Relaxed structures: In3AlAs4

Biaxial strain was applied to In3AlAs4 in the (0001) plane. Positive strain is tensile. Indices refer to the conventional cell of the ordered crystal (R3m). On the cubic axes of the simpler crystal in which Al and In aren't told apart, (0001) is of the type {111}. The atoms and the rest of the lattice relaxed, so that the only stress is the imposed one.

In3AlAs4 (R3m), -1.5% biaxial strain in the (0001) plane, relaxed in PBE (VASP):
{"group": "R3m", "cell": {"a": 4.23, "c": 42.462}, "sites": [["Al", "3a", 0, 0, 0.5623], ["As", "3a", 0, 0, 0.2464], ["As", "3a", 0, 0, 0.504], ["As", "3a", 0, 0, 0.7517], ["As", "3a", 0, 0, 0.9993], ["In", "3a", 0, 0, 0.0621], ["In", "3a", 0, 0, 0.3096], ["In", "3a", 0, 0, 0.8144]]}

In3AlAs4 (R3m), -0.75% biaxial strain in the (0001) plane, relaxed in PBE (VASP):
{"group": "R3m", "cell": {"a": 4.262, "c": 42.301}, "sites": [["Al", "3a", 0, 0, 0.4376], ["As", "3a", 0, 0, 0.0008], ["As", "3a", 0, 0, 0.2485], ["As", "3a", 0, 0, 0.4962], ["As", "3a", 0, 0, 0.7537], ["In", "3a", 0, 0, 0.1854], ["In", "3a", 0, 0, 0.6902], ["In", "3a", 0, 0, 0.9377]]}

In3AlAs4 (R3m), +0.75% biaxial strain in the (0001) plane, relaxed in PBE (VASP):
{"group": "R3m", "cell": {"a": 4.326, "c": 41.944}, "sites": [["Al", "3a", 0, 0, 0.5626], ["As", "3a", 0, 0, 0.2461], ["As", "3a", 0, 0, 0.5035], ["As", "3a", 0, 0, 0.7512], ["As", "3a", 0, 0, 0.9989], ["In", "3a", 0, 0, 0.0626], ["In", "3a", 0, 0, 0.3102], ["In", "3a", 0, 0, 0.8149]]}

In3AlAs4 (R3m), +1.5% biaxial strain in the (0001) plane, relaxed in PBE (VASP):
{"group": "R3m", "cell": {"a": 4.359, "c": 41.781}, "sites": [["Al", "3a", 0, 0, 0.4374], ["As", "3a", 0, 0, 0.0012], ["As", "3a", 0, 0, 0.2489], ["As", "3a", 0, 0, 0.4967], ["As", "3a", 0, 0, 0.754], ["In", "3a", 0, 0, 0.185], ["In", "3a", 0, 0, 0.6896], ["In", "3a", 0, 0, 0.9372]]}

In3AlAs4 (R3m), +1.5% biaxial strain in the (0001) plane, other dimensions held, relaxed in PBE (VASP):
{"group": "R3m", "cell": {"a": 4.359, "c": 42.109}, "sites": [["Al", "3a", 0, 0, 0.4375], ["As", "3a", 0, 0, 0.0011], ["As", "3a", 0, 0, 0.2488], ["As", "3a", 0, 0, 0.4966], ["As", "3a", 0, 0, 0.7539], ["In", "3a", 0, 0, 0.1851], ["In", "3a", 0, 0, 0.6897], ["In", "3a", 0, 0, 0.9373]]}
